Cubic Cs2RbFeO3 from first principles

The starting structure is that of Cs3BiO3 (P213), with Bi replaced by Fe, and the Cs on one of its sites replaced by Rb.

Method
VASP relaxed the atoms and the lattice in PBE+U, with PBE PAW potentials (O, Fe_pv, Rb_sv, Cs_sv), a 520 eV cutoff, Gaussian smearing of 0.05 eV, U = 5.3 eV on Fe d and 3×3×3 k-points along the computed cell's own vectors. r2SCAN was run once at that geometry, with no U, from the same starting spins. The spins are collinear and spin–orbit coupling is left out, so no moment has an orbital part. An atom's moment is the part within a sphere round it, so the atoms' moments needn't add up to the cell's. In a test, such moments on V to Ni lay typically 0.2 to 0.4 μB from measured ordered moments. In a test, a search of spin orders like the one below ended with antiparallel spins for three in four known antiferromagnets, and with parallel ones for seven in eight ferromagnets.

Computing times, on virtual CPUs of a shared Intel Xeon server
Method | k-points | Work | Runs | Total CPU time
PBE+U (VASP) | 3×3×3 | 1 cell of 28 atoms, relaxed | 6 | 4.1 h
r2SCAN (VASP) | 3×3×3 | 1 cell of 28 atoms, fixed geometry | 1 | 2.2 h
A total includes any relaxation, mostly from another method's geometry, and further runs for band edges, spin states, other properties or references, whose cells and meshes can differ.

The PBE+U formation energy is against the pure elements, each relaxed by the same method but with no U on Fe. It includes the fitted corrections of Wang et al. (2021) that the Materials Project uses: −0.687 eV for each O and −2.256 eV for each Fe. In a test on known compounds, such values lay typically 0.05 eV per atom from measured enthalpies, and over 0.18 in one case of ten. It doesn't show whether the crystal is stable against other compounds.

Structure
The crystal is cubic (P213). Its 28-atom cell in POSCAR format:
Cs2RbFeO3
1.0
9.1777 0 0
0 9.1777 0
0 0 9.1777
O Fe Rb Cs
12 4 4 8
Direct
0.5446 0.2532 0.6851
0.0446 0.2468 0.3149
0.4554 0.7532 0.8149
0.2468 0.3149 0.0446
0.2532 0.6851 0.5446
0.6851 0.5446 0.2532
0.7532 0.8149 0.4554
0.7468 0.1851 0.9554
0.1851 0.9554 0.7468
0.9554 0.7468 0.1851
0.8149 0.4554 0.7532
0.3149 0.0446 0.2468
0.7837 0.7163 0.2837
0.7163 0.2837 0.7837
0.2837 0.7837 0.7163
0.2163 0.2163 0.2163
0.9606 0.4606 0.0394
0.5394 0.5394 0.5394
0.4606 0.0394 0.9606
0.0394 0.9606 0.4606
0.0061 0.0061 0.0061
0.4939 0.9939 0.5061
0.5061 0.4939 0.9939
0.9939 0.5061 0.4939
0.231 0.269 0.731
0.269 0.731 0.231
0.731 0.231 0.269
0.769 0.769 0.769

Spin moments in μB, in the same order of atoms:
PBE+U: 0.19 −0.19 −0.19 −0.19 −0.19 0.19 0.19 0.19 −0.19 0.19 0.19 −0.19 4.08 4.08 −4.08 −4.08 0.00 0.00 0.00 0.00 0.00 0.00 0.00 0.00 0.00 0.00 0.00 0.00
r2SCAN: 0.26 −0.26 −0.26 −0.26 −0.26 0.26 0.26 0.26 −0.26 0.26 0.26 −0.26 3.83 3.83 −3.83 −3.83 0.00 0.00 0.00 0.00 0.00 0.00 0.00 0.00 0.00 0.00 0.00 0.00

Results
Net spin moment of the 28-atom cell: PBE+U gives 0.00 μB, r2SCAN gives 0.00 μB
Formation energy: PBE+U gives −1.487 eV/atom
Volume: PBE+U gives 27.61 Å³ per atom

In PBE+U the state given has antiparallel spins that cancel, and a gap at the computed k-points. Its spins started with sizes of 5 μB on Fe. The crystal was first relaxed from a start with parallel spins, and two other patterns of signs were then tried at that geometry. The lower lay 1 meV per atom of Fe below the first state, so it was relaxed in its turn and is the one given. The first had parallel spins, with a net moment of 20.00 μB for this cell. So small a difference leaves the true order open. The relaxation kept the symmetry of the atoms and their starting spins. Any distortions of under 0.02 Å were then averaged out.